Relaxed structures: PtNiGeSi

Films of PtNiGeSi with (010) faces were cut to different thicknesses. Each has the bulk's composition, and bare surfaces. The in-plane lattice was held at the bulk's, and all atoms relaxed.

The (010) surface of PtNiGeSi (Pmc21), 6.0 Å film, relaxed in PBE:
8
Lattice="5.5241 0 0 0 3.5235 0 0 0 18.216" pbc="T T F"
Pt 3.035 0 6.776
Si 4.449 1.762 7.294
Ge 0.896 0 7.997
Ni 2.669 1.762 8.837
Ni 5.431 1.762 9.379
Ge 3.658 0 10.219
Si 1.686 1.762 10.922
Pt 0.273 0 11.44

The (010) surface of PtNiGeSi (Pmc21), 11.9 Å film, relaxed in PBE:
16
Lattice="5.5241 0 0 0 3.5235 0 0 0 24.1788" pbc="T T F"
Pt 3.072 0 6.778
Si 4.49 1.762 7.307
Ge 0.932 0 8.021
Ni 2.645 1.762 8.825
Ni 5.494 1.762 9.435
Ge 3.763 0 9.96
Si 1.713 1.762 10.981
Pt 5.512 0 11.721
Pt 2.75 0 12.457
Si 4.475 1.762 13.198
Ge 1.001 0 14.218
Ni 2.732 1.762 14.743
Ni 5.407 1.762 15.354
Ge 3.694 0 16.158
Si 1.728 1.762 16.871
Pt 0.31 0 17.4

The (010) surface of PtNiGeSi (Pmc21), 17.9 Å film, relaxed in PBE:
24
Lattice="5.5241 0 0 0 3.5235 0 0 0 30.1416" pbc="T T F"
Pt 3.085 0 6.781
Si 4.501 1.762 7.309
Ge 0.948 0 8.025
Ni 2.658 1.762 8.833
Ni 5.513 1.762 9.438
Ge 3.779 0 9.958
Si 1.729 1.762 10.988
Pt 5.519 0 11.725
Pt 2.757 0 12.463
Si 4.481 1.762 13.197
Ge 0.992 0 14.208
Ni 2.707 1.762 14.741
Ni 5.469 1.762 15.4
Ge 3.754 0 15.933
Si 1.719 1.762 16.945
Pt 5.519 0 17.679
Pt 2.757 0 18.417
Si 4.491 1.762 19.154
Ge 1.017 0 20.184
Ni 2.751 1.762 20.704
Ni 5.42 1.762 21.308
Ge 3.71 0 22.116
Si 1.739 1.762 22.832
Pt 0.323 0 23.361
